Relaxed structures: TiTa2Nb3N6

In TiTa2Nb3N6, every Nb atom was replaced by V or W. Each began in the structure of TiTa2Nb3N6, and the atoms and the lattice relaxed within its symmetry.

TiTa2Nb3N6 (P3m1), relaxed in optPBE-vdW (VASP):
{"group": "P3m1", "cell": {"a": 2.958, "c": 17.203}, "sites": [["N", "1c", "2/3", "1/3", 0.1679], ["N", "1c", "2/3", "1/3", 0.3354], ["N", "1c", "2/3", "1/3", 0.5029], ["N", "1c", "2/3", "1/3", 0.6641], ["N", "1c", "2/3", "1/3", 0.8306], ["N", "1c", "2/3", "1/3", 0.9992], ["Nb", "1a", 0, 0, 0.0832], ["Nb", "1a", 0, 0, 0.421], ["Nb", "1a", 0, 0, 0.9148], ["Ta", "1a", 0, 0, 0.2521], ["Ta", "1a", 0, 0, 0.7459], ["Ti", "1a", 0, 0, 0.583]]}

TiTa2Nb3N6 (P3m1), relaxed in HSE06 (our DFT code):
{"group": "P3m1", "cell": {"a": 2.925, "c": 16.987}, "sites": [["N", "1c", "2/3", "1/3", 0.1679], ["N", "1c", "2/3", "1/3", 0.3358], ["N", "1c", "2/3", "1/3", 0.5034], ["N", "1c", "2/3", "1/3", 0.6636], ["N", "1c", "2/3", "1/3", 0.8304], ["N", "1c", "2/3", "1/3", 0.9991], ["Nb", "1a", 0, 0, 0.0832], ["Nb", "1a", 0, 0, 0.4211], ["Nb", "1a", 0, 0, 0.9147], ["Ta", "1a", 0, 0, 0.2521], ["Ta", "1a", 0, 0, 0.7458], ["Ti", "1a", 0, 0, 0.583]]}

TiTa2Nb3N6 (P3m1), relaxed in LDA (SIESTA):
{"group": "P3m1", "cell": {"a": 2.909, "c": 16.898}, "sites": [["N", "1c", "2/3", "1/3", 0.1685], ["N", "1c", "2/3", "1/3", 0.3351], ["N", "1c", "2/3", "1/3", 0.5032], ["N", "1c", "2/3", "1/3", 0.6643], ["N", "1c", "2/3", "1/3", 0.8299], ["N", "1c", "2/3", "1/3", 0.9991], ["Nb", "1a", 0, 0, 0.0834], ["Nb", "1a", 0, 0, 0.421], ["Nb", "1a", 0, 0, 0.9145], ["Ta", "1a", 0, 0, 0.2522], ["Ta", "1a", 0, 0, 0.7457], ["Ti", "1a", 0, 0, 0.5832]]}

TiTa2V3N6 (P3m1), relaxed in optPBE-vdW (VASP):
{"group": "P3m1", "cell": {"a": 2.862, "c": 16.493}, "sites": [["N", "1c", "2/3", "1/3", 0.0005], ["N", "1c", "2/3", "1/3", 0.1599], ["N", "1c", "2/3", "1/3", 0.3378], ["N", "1c", "2/3", "1/3", 0.4959], ["N", "1c", "2/3", "1/3", 0.6645], ["N", "1c", "2/3", "1/3", 0.8413], ["Ta", "1a", 0, 0, 0.2492], ["Ta", "1a", 0, 0, 0.7517], ["Ti", "1a", 0, 0, 0.58], ["V", "1a", 0, 0, 0.0799], ["V", "1a", 0, 0, 0.4184], ["V", "1a", 0, 0, 0.9209]]}

TiTa2V3N6 (P3m1), relaxed in HSE06 (our DFT code):
{"group": "P3m1", "cell": {"a": 2.823, "c": 16.26}, "sites": [["N", "1c", "2/3", "1/3", 0.0005], ["N", "1c", "2/3", "1/3", 0.1593], ["N", "1c", "2/3", "1/3", 0.3384], ["N", "1c", "2/3", "1/3", 0.4958], ["N", "1c", "2/3", "1/3", 0.664], ["N", "1c", "2/3", "1/3", 0.8419], ["Ta", "1a", 0, 0, 0.2492], ["Ta", "1a", 0, 0, 0.7518], ["Ti", "1a", 0, 0, 0.5798], ["V", "1a", 0, 0, 0.0799], ["V", "1a", 0, 0, 0.4184], ["V", "1a", 0, 0, 0.921]]}

TiTa2V3N6 (P3m1), relaxed in LDA (SIESTA):
{"group": "P3m1", "cell": {"a": 2.808, "c": 16.198}, "sites": [["N", "1c", "2/3", "1/3", 0.0005], ["N", "1c", "2/3", "1/3", 0.1598], ["N", "1c", "2/3", "1/3", 0.3378], ["N", "1c", "2/3", "1/3", 0.4957], ["N", "1c", "2/3", "1/3", 0.6648], ["N", "1c", "2/3", "1/3", 0.8413], ["Ta", "1a", 0, 0, 0.2491], ["Ta", "1a", 0, 0, 0.7518], ["Ti", "1a", 0, 0, 0.5801], ["V", "1a", 0, 0, 0.08], ["V", "1a", 0, 0, 0.4183], ["V", "1a", 0, 0, 0.9208]]}

TiTa2W3N6 (P3m1), relaxed in HSE06 (our DFT code):
{"group": "P3m1", "cell": {"a": 2.883, "c": 16.955}, "sites": [["N", "1c", "2/3", "1/3", 0.1664], ["N", "1c", "2/3", "1/3", 0.3364], ["N", "1c", "2/3", "1/3", 0.498], ["N", "1c", "2/3", "1/3", 0.6656], ["N", "1c", "2/3", "1/3", 0.835], ["N", "1c", "2/3", "1/3", 0.9993], ["Ta", "1a", 0, 0, 0.2506], ["Ta", "1a", 0, 0, 0.7473], ["Ti", "1a", 0, 0, 0.5833], ["W", "1a", 0, 0, 0.0815], ["W", "1a", 0, 0, 0.4196], ["W", "1a", 0, 0, 0.9168]]}

TiTa2V3N6 (P3m1), held on the lattice of TiTa2Nb3N6, spin-polarized, relaxed in HSE06 (our DFT code):
{"group": "P3m1", "cell": {"a": 2.925, "c": 16.988}, "sites": [["N", "1c", "2/3", "1/3", 0.0008], ["N", "1c", "2/3", "1/3", 0.1605], ["N", "1c", "2/3", "1/3", 0.337], ["N", "1c", "2/3", "1/3", 0.4952], ["N", "1c", "2/3", "1/3", 0.6653], ["N", "1c", "2/3", "1/3", 0.841], ["Ta", "1a", 0, 0, 0.2489], ["Ta", "1a", 0, 0, 0.7525], ["Ti", "1a", 0, 0, 0.58], ["V", "1a", 0, 0, 0.0802], ["V", "1a", 0, 0, 0.4176], ["V", "1a", 0, 0, 0.9211]]}
